HfZr3N4 (P-6m2)

The starting structure is that of ZrN (P-3m1), with 1/4 of the Zr replaced by Hf in one ordered arrangement.

The geometry is from PBEsol (Quantum ESPRESSO, 45 Ry cutoff) under symmetry constraints. Values from the machine-learned potential PET-OMAD-S follow a separate relaxation.

Computing times, on virtual CPUs of a shared server
Method | k-points | One run
PBEsol (Quantum ESPRESSO) | 14×14×4 | 95 s on 6 CPUs
PET-OMAD-S | n/a | under 1 s on 1 CPU
One run is the wall time to compute the 8-atom cell from scratch, at fixed geometry with those k-points, plus any analysis of its bands, orbitals and charges, which differs between methods.

The density of states is a broadened average over interpolated bands, and can be 20% or more from the value at the Fermi level itself.

data_HfZr3N4
_symmetry_space_group_name_H-M 'P-6m2'
_symmetry_Int_Tables_number 187
_cell_length_a 3.154
_cell_length_b 3.154
_cell_length_c 10.85
_cell_angle_alpha 90
_cell_angle_beta 90
_cell_angle_gamma 120
loop_
_atom_site_label
_atom_site_fract_x
_atom_site_fract_y
_atom_site_fract_z
N1 0 0 0.3744
N2 0 0 0.1227
Zr1 0.3333 0.6667 0.2493
Zr2 0.6667 0.3333 0.5
Hf1 0.6667 0.3333 0

Property | Method and value
Formation energy (eV/atom) | PBEsol gives −1.927, PET-OMAD-S gives −1.932
Volume per atom (Å³) | PBEsol gives 11.68, PET-OMAD-S gives 11.63
Bulk modulus (GPa) | PET-OMAD-S gives 230
Density of states at E_F (states/eV per atom) | PBEsol gives 0.28

It has no band gap in PBEsol.

At 0 K, PET-OMAD-S finds no imaginary vibration in a supercell of 32 atoms.